Relaxed structures: Hf2SnGeO8

Shear strain was applied to Hf2SnGeO8 between [110] and [001]. The strain is the decrease of the right angle between them, in hundredths of a radian. Only the atoms relaxed in the strained cells.

Hf2SnGeO8 (I-4m2), relaxed in r2SCAN (VASP):
{"group": "I-4m2", "cell": {"a": 6.702, "c": 6.536}, "sites": [["Ge", "2d", 0, 0.5, 0.75], ["Hf", "2a", 0, 0, 0], ["Hf", "2c", 0, 0.5, 0.25], ["O", "8i", 0, 0.1939, 0.2833], ["O", "8i", 0, 0.3135, 0.9394], ["Sn", "2b", 0, 0, 0.5]]}

Hf2SnGeO8 (I-4m2), +0.75% shear strain between [110] and [001], relaxed in r2SCAN (VASP):
{"group": "C2", "cell": {"a": 6.536, "b": 9.479, "c": 5.737, "beta": 124.3}, "sites": [["Ge", "2b", 0, 0.7495, 0.5], ["Hf", "2a", 0, 0.9999, 0], ["Hf", "2b", 0, 0.2501, 0.5], ["O", "4c", 0.0954, 0.8429, 0.3123], ["O", "4c", 0.1192, 0.4032, 0.8059], ["O", "4c", 0.186, 0.097, 0.8063], ["O", "4c", 0.2178, 0.1564, 0.3147], ["Sn", "2a", 0, 0.5015, 0]]}

Hf2SnGeO8 (I-4m2), +0.75% shear strain between [110] and [001], relaxed in PBEsol (VASP):
{"group": "C2", "cell": {"a": 6.513, "b": 9.48, "c": 5.731, "beta": 124.2}, "sites": [["Ge", "2b", 0, 0.7493, 0.5], ["Hf", "2a", 0, 0.9999, 0], ["Hf", "2b", 0, 0.2502, 0.5], ["O", "4c", 0.0988, 0.8423, 0.3134], ["O", "4c", 0.1221, 0.4037, 0.807], ["O", "4c", 0.1841, 0.0966, 0.807], ["O", "4c", 0.2155, 0.1568, 0.3155], ["Sn", "2a", 0, 0.5017, 0]]}

Hf2SnGeO8 (I-4m2), +1.5% shear strain between [110] and [001], relaxed in r2SCAN (VASP):
{"group": "C2", "cell": {"a": 6.537, "b": 9.479, "c": 5.717, "beta": 124.01}, "sites": [["Ge", "2b", 0, 0.7489, 0.5], ["Hf", "2a", 0, 0.9998, 0], ["Hf", "2b", 0, 0.2502, 0.5], ["O", "4c", 0.0946, 0.8425, 0.311], ["O", "4c", 0.1186, 0.4033, 0.8057], ["O", "4c", 0.1857, 0.0972, 0.8064], ["O", "4c", 0.2182, 0.1561, 0.3159], ["Sn", "2a", 0, 0.503, 0]]}

Hf2SnGeO8 (I-4m2), +1.5% shear strain between [110] and [001], relaxed in PBEsol (VASP):
{"group": "C2", "cell": {"a": 6.513, "b": 9.48, "c": 5.711, "beta": 123.91}, "sites": [["Ge", "2b", 0, 0.7486, 0.5], ["Hf", "2a", 0, 0.9997, 0], ["Hf", "2b", 0, 0.2505, 0.5], ["O", "4c", 0.0982, 0.8418, 0.3123], ["O", "4c", 0.1217, 0.4039, 0.807], ["O", "4c", 0.1837, 0.0968, 0.807], ["O", "4c", 0.2159, 0.1564, 0.3165], ["Sn", "2a", 0, 0.5034, 0]]}

Hf2SnGeO8 (I-4m2), +2.25% shear strain between [110] and [001], relaxed in r2SCAN (VASP):
{"group": "C2", "cell": {"a": 6.537, "b": 9.479, "c": 5.696, "beta": 123.71}, "sites": [["Ge", "2b", 0, 0.7483, 0.5], ["Hf", "2a", 0, 0.9997, 0], ["Hf", "2b", 0, 0.2503, 0.5], ["O", "4c", 0.0937, 0.8421, 0.3097], ["O", "4c", 0.118, 0.4034, 0.8055], ["O", "4c", 0.1855, 0.0973, 0.8066], ["O", "4c", 0.2186, 0.1557, 0.317], ["Sn", "2a", 0, 0.5045, 0]]}

Hf2SnGeO8 (I-4m2), +2.25% shear strain between [110] and [001], relaxed in PBEsol (VASP):
{"group": "C2", "cell": {"a": 6.513, "b": 9.48, "c": 5.69, "beta": 123.61}, "sites": [["Ge", "2b", 0, 0.748, 0.5], ["Hf", "2a", 0, 0.9996, 0], ["Hf", "2b", 0, 0.2507, 0.5], ["O", "4c", 0.0975, 0.8414, 0.3111], ["O", "4c", 0.1212, 0.4041, 0.8069], ["O", "4c", 0.1833, 0.0969, 0.8069], ["O", "4c", 0.2163, 0.156, 0.3175], ["Sn", "2a", 0, 0.505, 0]]}
